Relaxed structures: CaYSc2Se4

In CaYSc2Se4, one Ca atom in 4 was replaced by Sr, Zr or Pb. All runs used one cell of 32 atoms, in which the atoms and the lattice relaxed.

CaYSc2Se4 (P2/m), relaxed in r2SCAN:
{"group": "P2/m", "cell": {"a": 6.909, "b": 3.977, "c": 6.913, "beta": 109.32}, "sites": [["Ca", "1a", 0, 0, 0], ["Sc", "1e", 0.5, 0.5, 0], ["Sc", "1g", 0.5, 0, 0.5], ["Se", "2m", 0.265, 0, 0.7546], ["Se", "2n", 0.2659, 0.5, 0.2562], ["Y", "1f", 0, 0.5, 0.5]]}

CaYSc2Se4 (P2/m), relaxed in PBEsol:
{"group": "P2/m", "cell": {"a": 6.826, "b": 3.928, "c": 6.827, "beta": 109.32}, "sites": [["Ca", "1a", 0, 0, 0], ["Sc", "1e", 0.5, 0.5, 0], ["Sc", "1g", 0.5, 0, 0.5], ["Se", "2m", 0.2657, 0, 0.7551], ["Se", "2n", 0.2664, 0.5, 0.2561], ["Y", "1f", 0, 0.5, 0.5]]}

CaYSc2Se4 (P2/m), relaxed in HSE06:
{"group": "P2/m", "cell": {"a": 6.888, "b": 3.962, "c": 6.889, "beta": 109.3}, "sites": [["Ca", "1a", 0, 0, 0], ["Sc", "1f", 0, 0.5, 0.5], ["Sc", "1g", 0.5, 0, 0.5], ["Se", "2m", 0.2451, 0, 0.7341], ["Se", "2n", 0.2566, 0.5, 0.2669], ["Y", "1e", 0.5, 0.5, 0]]}

Sr substituting for Ca in CaYSc2Se4 (P2/m), 1 in 4, relaxed in r2SCAN:
{"group": "C2/m", "cell": {"a": 13.869, "b": 15.962, "c": 8.023, "beta": 125.32}, "sites": [["Ca", "2b", 0, 0.5, 0], ["Ca", "4g", 0, 0.2503, 0], ["Sc", "2c", 0, 0, 0.5], ["Sc", "2d", 0, 0.5, 0.5], ["Sc", "4h", 0, 0.253, 0.5], ["Sc", "8j", 0.2497, 0.3747, 0.0001], ["Se", "4i", 0.2394, 0.5, 0.749], ["Se", "4i", 0.2445, 0, 0.7546], ["Se", "8j", 0.0047, 0.3756, 0.7448], ["Se", "8j", 0.0048, 0.1283, 0.7377], ["Se", "8j", 0.2451, 0.2505, 0.7546], ["Sr", "2a", 0, 0, 0], ["Y", "8j", 0.2499, 0.3749, 0.499]]}

Sr substituting for Ca in CaYSc2Se4 (P2/m), 1 in 4, relaxed in PBEsol:
{"group": "C2/m", "cell": {"a": 13.703, "b": 15.755, "c": 7.93, "beta": 125.35}, "sites": [["Ca", "2b", 0, 0.5, 0], ["Ca", "4g", 0, 0.2502, 0], ["Sc", "2c", 0, 0, 0.5], ["Sc", "2d", 0, 0.5, 0.5], ["Sc", "4h", 0, 0.2534, 0.5], ["Sc", "8j", 0.2498, 0.3748, 0.0002], ["Se", "4i", 0.2395, 0.5, 0.7497], ["Se", "4i", 0.2444, 0, 0.755], ["Se", "8j", 0.005, 0.3757, 0.7452], ["Se", "8j", 0.0051, 0.1283, 0.7376], ["Se", "8j", 0.2449, 0.2504, 0.7551], ["Sr", "2a", 0, 0, 0], ["Y", "8j", 0.2499, 0.375, 0.4991]]}

Sr substituting for Ca in CaYSc2Se4 (P2/m), 1 in 4, relaxed in HSE06:
{"group": "C2/m", "cell": {"a": 13.825, "b": 15.889, "c": 8.004, "beta": 125.35}, "sites": [["Ca", "2b", 0, 0.5, 0], ["Ca", "4g", 0, 0.2502, 0], ["Sc", "2c", 0, 0, 0.5], ["Sc", "2d", 0, 0.5, 0.5], ["Sc", "4h", 0, 0.2529, 0.5], ["Sc", "8j", 0.2498, 0.3749, 0.4995], ["Se", "4i", 0.2393, 0.5, 0.729], ["Se", "4i", 0.2442, 0, 0.7335], ["Se", "8j", 0.005, 0.3756, 0.2656], ["Se", "8j", 0.0052, 0.1282, 0.273], ["Se", "8j", 0.2448, 0.2504, 0.7346], ["Sr", "2a", 0, 0, 0], ["Y", "8j", 0.25, 0.375, 0.0007]]}

Zr substituting for Ca in CaYSc2Se4 (P2/m), 1 in 4, relaxed in r2SCAN:
32
Lattice="4.6178 0 6.465 -2.269 7.9504 6.4755 -2.269 -7.9504 6.4755" pbc="T T T"
Sc 2.416 0.005 3.424
Se 0.089 0.005 4.88
Ca -2.264 -3.989 6.517
Sc 1.215 -1.927 6.462
Sc 1.215 1.937 6.462
Ca -2.264 3.999 6.517
Se 2.27 0.005 8.039
Se -1.054 -6.091 8.1
Se 2.216 -3.998 8.064
Se 2.216 4.008 8.064
Se -1.054 6.101 8.1
Se -1.024 -1.999 8.171
Se -1.024 2.008 8.171
Sc 0.04 -4.03 9.742
Y 3.457 -1.982 9.686
Y 3.457 1.992 9.686
Sc 0.04 4.04 9.742
Sc 0.004 0.005 9.75
Se 1.088 -5.889 11.324
Se 1.095 -1.989 11.294
Se 1.095 1.999 11.294
Se 1.088 5.899 11.324
Se -2.182 -3.99 11.363
Se -2.184 0.005 11.419
Se -2.182 4 11.363
Sc -1.122 -1.985 12.902
Sc -1.122 1.995 12.902
Ca 2.34 0.005 12.961
Se -0.063 0.005 14.529
Y 1.167 -1.916 16.263
Y 1.167 1.926 16.263
Zr -0.058 0.005 19.154

Zr substituting for Ca in CaYSc2Se4 (P2/m), 1 in 4, relaxed in PBEsol:
32
Lattice="4.5619 0 6.4023 -2.2373 7.8302 6.4097 -2.2373 -7.8302 6.4097" pbc="T T T"
Sc 2.363 0.005 3.339
Se 0.095 0.005 4.829
Zr 4.395 0.005 6.264
Ca -2.234 -3.937 6.443
Sc 1.216 -1.891 6.41
Sc 1.216 1.901 6.41
Ca -2.234 3.946 6.443
Se -1.034 -6.003 8.011
Se 2.188 -3.934 7.976
Se 2.216 0.005 7.984
Se 2.188 3.944 7.976
Se -1.034 6.013 8.011
Se -0.999 -1.975 8.08
Se -0.999 1.985 8.08
Sc 0.036 -3.988 9.633
Y 3.417 -1.951 9.58
Sc 0.021 0.005 9.637
Y 3.417 1.961 9.58
Sc 0.036 3.997 9.633
Se 1.092 -5.832 11.21
Se 1.077 -1.97 11.177
Se 1.077 1.98 11.177
Se 1.092 5.842 11.21
Se -2.138 -3.935 11.258
Se -2.179 0.005 11.314
Se -2.138 3.944 11.258
Sc -1.095 -1.949 12.795
Ca 2.313 0.005 12.827
Sc -1.095 1.958 12.795
Se -0.05 0.005 14.386
Y 1.173 -1.91 16.072
Y 1.173 1.92 16.072

Zr substituting for Ca in CaYSc2Se4 (P2/m), 1 in 4, relaxed in HSE06:
32
Lattice="4.5985 0 6.4518 -2.2595 7.9238 6.4623 -2.2595 -7.9238 6.4623" pbc="T T T"
Sc 2.439 0.005 3.448
Se 0.09 0.005 4.863
Zr 4.381 0.005 6.19
Sc 1.239 -1.898 6.446
Sc 1.239 1.908 6.446
Ca -2.248 -3.979 6.51
Ca -2.248 3.988 6.51
Se 2.197 -3.989 8.039
Se 2.245 0.005 8.043
Se 2.197 3.999 8.039
Se -1.044 -6.096 8.084
Se -1.044 6.106 8.084
Se -1.006 -1.994 8.154
Se -1.006 2.004 8.154
Sc 0.033 -4.022 9.726
Y 3.435 -1.985 9.659
Sc 0 0.005 9.733
Y 3.435 1.995 9.659
Sc 0.033 4.032 9.726
Se 1.091 -5.849 11.291
Se -2.169 -3.986 11.345
Se 1.085 -1.981 11.268
Se 1.085 1.991 11.268
Se -2.169 3.995 11.345
Se 1.091 5.859 11.291
Se -2.199 0.005 11.412
Sc -1.117 -1.98 12.863
Ca 2.327 0.005 12.934
Sc -1.117 1.99 12.863
Se -0.065 0.005 14.499
Y 1.173 -1.911 16.227
Y 1.173 1.921 16.227

Pb substituting for Ca in CaYSc2Se4 (P2/m), 1 in 4, relaxed in r2SCAN:
{"group": "C2/m", "cell": {"a": 13.874, "b": 15.95, "c": 8.039, "beta": 125.28}, "sites": [["Ca", "2b", 0, 0.5, 0], ["Ca", "4g", 0, 0.2498, 0], ["Pb", "2a", 0, 0, 0], ["Sc", "2c", 0, 0, 0.5], ["Sc", "2d", 0, 0.5, 0.5], ["Sc", "4h", 0, 0.2567, 0.5], ["Sc", "8j", 0.247, 0.3715, 0.4953], ["Se", "4i", 0.2402, 0.5, 0.7279], ["Se", "4i", 0.2442, 0, 0.7336], ["Se", "8j", 0.0041, 0.3761, 0.2627], ["Se", "8j", 0.006, 0.1281, 0.2744], ["Se", "8j", 0.245, 0.2507, 0.7367], ["Y", "8j", 0.2492, 0.3741, 0.0004]]}

Pb substituting for Ca in CaYSc2Se4 (P2/m), 1 in 4, relaxed in PBEsol:
{"group": "C2/m", "cell": {"a": 13.704, "b": 15.738, "c": 7.951, "beta": 125.27}, "sites": [["Ca", "2b", 0, 0.5, 0], ["Ca", "4g", 0, 0.2498, 0], ["Pb", "2a", 0, 0, 0], ["Sc", "2c", 0, 0, 0.5], ["Sc", "2d", 0, 0.5, 0.5], ["Sc", "4h", 0, 0.2572, 0.5], ["Sc", "8j", 0.2469, 0.3719, 0.4953], ["Se", "4i", 0.2404, 0.5, 0.7269], ["Se", "4i", 0.2441, 0, 0.7325], ["Se", "8j", 0.0042, 0.3763, 0.2628], ["Se", "8j", 0.0065, 0.1282, 0.2754], ["Se", "8j", 0.2447, 0.2506, 0.7362], ["Y", "8j", 0.2493, 0.3746, 0.0002]]}

Pb substituting for Ca in CaYSc2Se4 (P2/m), 1 in 4, relaxed in HSE06:
{"group": "C2/m", "cell": {"a": 13.821, "b": 15.869, "c": 8.029, "beta": 125.24}, "sites": [["Ca", "2b", 0, 0.5, 0], ["Ca", "4g", 0, 0.2493, 0], ["Pb", "2a", 0, 0, 0], ["Sc", "2c", 0, 0, 0.5], ["Sc", "2d", 0, 0.5, 0.5], ["Sc", "4h", 0, 0.2576, 0.5], ["Sc", "8j", 0.2462, 0.3702, 0.4964], ["Se", "4i", 0.2399, 0.5, 0.7253], ["Se", "4i", 0.2435, 0, 0.7317], ["Se", "8j", 0.0042, 0.3762, 0.2631], ["Se", "8j", 0.0067, 0.128, 0.2766], ["Se", "8j", 0.2449, 0.2499, 0.7371], ["Y", "8j", 0.2489, 0.3743, 0.9982]]}
